Relaxed structures: B6NP5

Biaxial strain was applied to B6NP5 in the (001) plane. Positive strain is tensile. Indices refer to the conventional cell of the ordered crystal (Pmm2). The atoms and the rest of the lattice relaxed, so that the only stress is the imposed one.

B6NP5 (Pmm2), unstable to distortion according to a learned potential, relaxed in HSE06 (VASP):
{"group": "Pmm2", "cell": {"a": 3.104, "b": 9.321, "c": 4.368}, "sites": [["B", "1a", 0, 0, 0.9903], ["B", "1d", 0.5, 0.5, 0.5584], ["B", "2g", 0, 0.3607, 0.9821], ["B", "2h", 0.5, 0.1709, 0.4875], ["N", "1b", 0, 0.5, 0.7681], ["P", "1c", 0.5, 0, 0.2443], ["P", "2g", 0, 0.1762, 0.7455], ["P", "2h", 0.5, 0.3459, 0.2542]]}

B6NP5 (Pmm2), unstable to distortion according to a learned potential, relaxed in PBEsol (VASP):
{"group": "Pmm2", "cell": {"a": 3.106, "b": 9.332, "c": 4.37}, "sites": [["B", "1a", 0, 0, 0.9899], ["B", "1d", 0.5, 0.5, 0.5595], ["B", "2g", 0, 0.3609, 0.9818], ["B", "2h", 0.5, 0.171, 0.4873], ["N", "1b", 0, 0.5, 0.768], ["P", "1c", 0.5, 0, 0.2444], ["P", "2g", 0, 0.1764, 0.7459], ["P", "2h", 0.5, 0.3462, 0.2542]]}

B6NP5 (Pmm2), -3% biaxial strain in the (001) plane, relaxed in HSE06 (VASP):
{"group": "Pmm2", "cell": {"a": 3.011, "b": 9.041, "c": 4.426}, "sites": [["B", "1a", 0, 0, 0.9904], ["B", "1d", 0.5, 0.5, 0.5603], ["B", "2g", 0, 0.36, 0.9813], ["B", "2h", 0.5, 0.1706, 0.488], ["N", "1b", 0, 0.5, 0.7657], ["P", "1c", 0.5, 0, 0.2445], ["P", "2g", 0, 0.1759, 0.7461], ["P", "2h", 0.5, 0.346, 0.2542]]}

B6NP5 (Pmm2), -3% biaxial strain in the (001) plane, relaxed in PBEsol (VASP):
{"group": "Pmm2", "cell": {"a": 3.013, "b": 9.052, "c": 4.434}, "sites": [["B", "1a", 0, 0, 0.99], ["B", "1d", 0.5, 0.5, 0.5613], ["B", "2g", 0, 0.3602, 0.981], ["B", "2h", 0.5, 0.1708, 0.4877], ["N", "1b", 0, 0.5, 0.7655], ["P", "1c", 0.5, 0, 0.2446], ["P", "2g", 0, 0.1761, 0.7464], ["P", "2h", 0.5, 0.3463, 0.2542]]}

B6NP5 (Pmm2), -3% biaxial strain in the (001) plane, relaxed in r2SCAN (VASP):
{"group": "Pmm2", "cell": {"a": 3.025, "b": 9.071, "c": 4.438}, "sites": [["B", "1a", 0, 0, 0.991], ["B", "1d", 0.5, 0.5, 0.5573], ["B", "2g", 0, 0.3592, 0.982], ["B", "2h", 0.5, 0.1705, 0.4884], ["N", "1b", 0, 0.5, 0.7663], ["P", "1c", 0.5, 0, 0.2445], ["P", "2g", 0, 0.1756, 0.7458], ["P", "2h", 0.5, 0.3455, 0.2541]]}

B6NP5 (Pmm2), -1.5% biaxial strain in the (001) plane, relaxed in HSE06 (VASP):
{"group": "Pmm2", "cell": {"a": 3.057, "b": 9.181, "c": 4.397}, "sites": [["B", "1a", 0, 0, 0.9904], ["B", "1d", 0.5, 0.5, 0.5594], ["B", "2g", 0, 0.3603, 0.9817], ["B", "2h", 0.5, 0.1708, 0.4877], ["N", "1b", 0, 0.5, 0.7669], ["P", "1c", 0.5, 0, 0.2444], ["P", "2g", 0, 0.1761, 0.7458], ["P", "2h", 0.5, 0.3459, 0.2542]]}

B6NP5 (Pmm2), -1.5% biaxial strain in the (001) plane, relaxed in PBEsol (VASP):
{"group": "Pmm2", "cell": {"a": 3.06, "b": 9.192, "c": 4.402}, "sites": [["B", "1a", 0, 0, 0.9899], ["B", "1d", 0.5, 0.5, 0.5604], ["B", "2g", 0, 0.3605, 0.9814], ["B", "2h", 0.5, 0.1709, 0.4875], ["N", "1b", 0, 0.5, 0.7668], ["P", "1c", 0.5, 0, 0.2445], ["P", "2g", 0, 0.1762, 0.7461], ["P", "2h", 0.5, 0.3462, 0.2542]]}

B6NP5 (Pmm2), -1.5% biaxial strain in the (001) plane, relaxed in r2SCAN (VASP):
{"group": "Pmm2", "cell": {"a": 3.072, "b": 9.212, "c": 4.41}, "sites": [["B", "1a", 0, 0, 0.991], ["B", "1d", 0.5, 0.5, 0.5563], ["B", "2g", 0, 0.3596, 0.9824], ["B", "2h", 0.5, 0.1706, 0.4882], ["N", "1b", 0, 0.5, 0.7676], ["P", "1c", 0.5, 0, 0.2444], ["P", "2g", 0, 0.1757, 0.7456], ["P", "2h", 0.5, 0.3455, 0.2541]]}

B6NP5 (Pmm2), +1.5% biaxial strain in the (001) plane, relaxed in HSE06 (VASP):
{"group": "Pmm2", "cell": {"a": 3.15, "b": 9.461, "c": 4.339}, "sites": [["B", "1a", 0, 0, 0.9903], ["B", "1d", 0.5, 0.5, 0.5575], ["B", "2g", 0, 0.3612, 0.9826], ["B", "2h", 0.5, 0.1711, 0.4873], ["N", "1b", 0, 0.5, 0.7694], ["P", "1c", 0.5, 0, 0.2442], ["P", "2g", 0, 0.1764, 0.7453], ["P", "2h", 0.5, 0.3459, 0.2542]]}

B6NP5 (Pmm2), +1.5% biaxial strain in the (001) plane, relaxed in PBEsol (VASP):
{"group": "Pmm2", "cell": {"a": 3.153, "b": 9.472, "c": 4.338}, "sites": [["B", "1a", 0, 0, 0.9899], ["B", "1d", 0.5, 0.5, 0.5585], ["B", "2g", 0, 0.3614, 0.9822], ["B", "2h", 0.5, 0.1712, 0.487], ["N", "1b", 0, 0.5, 0.7694], ["P", "1c", 0.5, 0, 0.2443], ["P", "2g", 0, 0.1766, 0.7456], ["P", "2h", 0.5, 0.3461, 0.2541]]}

B6NP5 (Pmm2), +1.5% biaxial strain in the (001) plane, relaxed in r2SCAN (VASP):
{"group": "Pmm2", "cell": {"a": 3.166, "b": 9.492, "c": 4.354}, "sites": [["B", "1a", 0, 0, 0.991], ["B", "1d", 0.5, 0.5, 0.5542], ["B", "2g", 0, 0.3605, 0.9833], ["B", "2h", 0.5, 0.1709, 0.4878], ["N", "1b", 0, 0.5, 0.7702], ["P", "1c", 0.5, 0, 0.2442], ["P", "2g", 0, 0.1761, 0.745], ["P", "2h", 0.5, 0.3455, 0.2541]]}

B6NP5 (Pmm2), +3% biaxial strain in the (001) plane, relaxed in HSE06 (VASP):
{"group": "Pmm2", "cell": {"a": 3.197, "b": 9.6, "c": 4.309}, "sites": [["B", "1a", 0, 0, 0.9903], ["B", "1d", 0.5, 0.5, 0.5565], ["B", "2g", 0, 0.3618, 0.983], ["B", "2h", 0.5, 0.1713, 0.4871], ["N", "1b", 0, 0.5, 0.7707], ["P", "1c", 0.5, 0, 0.2441], ["P", "2g", 0, 0.1765, 0.745], ["P", "2h", 0.5, 0.3459, 0.2541]]}

B6NP5 (Pmm2), +3% biaxial strain in the (001) plane, relaxed in PBEsol (VASP):
{"group": "Pmm2", "cell": {"a": 3.199, "b": 9.612, "c": 4.305}, "sites": [["B", "1a", 0, 0, 0.9899], ["B", "1d", 0.5, 0.5, 0.5576], ["B", "2g", 0, 0.3619, 0.9826], ["B", "2h", 0.5, 0.1713, 0.4868], ["N", "1b", 0, 0.5, 0.7707], ["P", "1c", 0.5, 0, 0.2441], ["P", "2g", 0, 0.1767, 0.7454], ["P", "2h", 0.5, 0.3461, 0.254]]}

B6NP5 (Pmm2), +3% biaxial strain in the (001) plane, relaxed in r2SCAN (VASP):
{"group": "Pmm2", "cell": {"a": 3.213, "b": 9.633, "c": 4.325}, "sites": [["B", "1a", 0, 0, 0.991], ["B", "1d", 0.5, 0.5, 0.5532], ["B", "2g", 0, 0.3612, 0.9838], ["B", "2h", 0.5, 0.1711, 0.4875], ["N", "1b", 0, 0.5, 0.7716], ["P", "1c", 0.5, 0, 0.244], ["P", "2g", 0, 0.1762, 0.7448], ["P", "2h", 0.5, 0.3456, 0.254]]}

B6NP5 (Pmm2), +3% biaxial strain in the (001) plane, other dimensions held, relaxed in HSE06 (VASP):
{"group": "Pmm2", "cell": {"a": 3.197, "b": 9.6, "c": 4.368}, "sites": [["B", "1a", 0, 0, 0.9906], ["B", "1d", 0.5, 0.5, 0.5557], ["B", "2g", 0, 0.3617, 0.983], ["B", "2h", 0.5, 0.1712, 0.4873], ["N", "1b", 0, 0.5, 0.7715], ["P", "1c", 0.5, 0, 0.2439], ["P", "2g", 0, 0.1764, 0.7447], ["P", "2h", 0.5, 0.3459, 0.2541]]}

B6NP5 (Pmm2), +3% biaxial strain in the (001) plane, other dimensions held, relaxed in PBEsol (VASP):
{"group": "Pmm2", "cell": {"a": 3.199, "b": 9.612, "c": 4.37}, "sites": [["B", "1a", 0, 0, 0.9903], ["B", "1d", 0.5, 0.5, 0.5567], ["B", "2g", 0, 0.3618, 0.9826], ["B", "2h", 0.5, 0.1712, 0.487], ["N", "1b", 0, 0.5, 0.7717], ["P", "1c", 0.5, 0, 0.244], ["P", "2g", 0, 0.1766, 0.745], ["P", "2h", 0.5, 0.3461, 0.2541]]}

B6NP5 (Pmm2), +3% biaxial strain in the (001) plane, other dimensions held, relaxed in r2SCAN (VASP):
{"group": "Pmm2", "cell": {"a": 3.213, "b": 9.633, "c": 4.382}, "sites": [["B", "1a", 0, 0, 0.9913], ["B", "1d", 0.5, 0.5, 0.5524], ["B", "2g", 0, 0.3611, 0.9838], ["B", "2h", 0.5, 0.171, 0.4877], ["N", "1b", 0, 0.5, 0.7724], ["P", "1c", 0.5, 0, 0.2439], ["P", "2g", 0, 0.1761, 0.7445], ["P", "2h", 0.5, 0.3455, 0.2541]]}
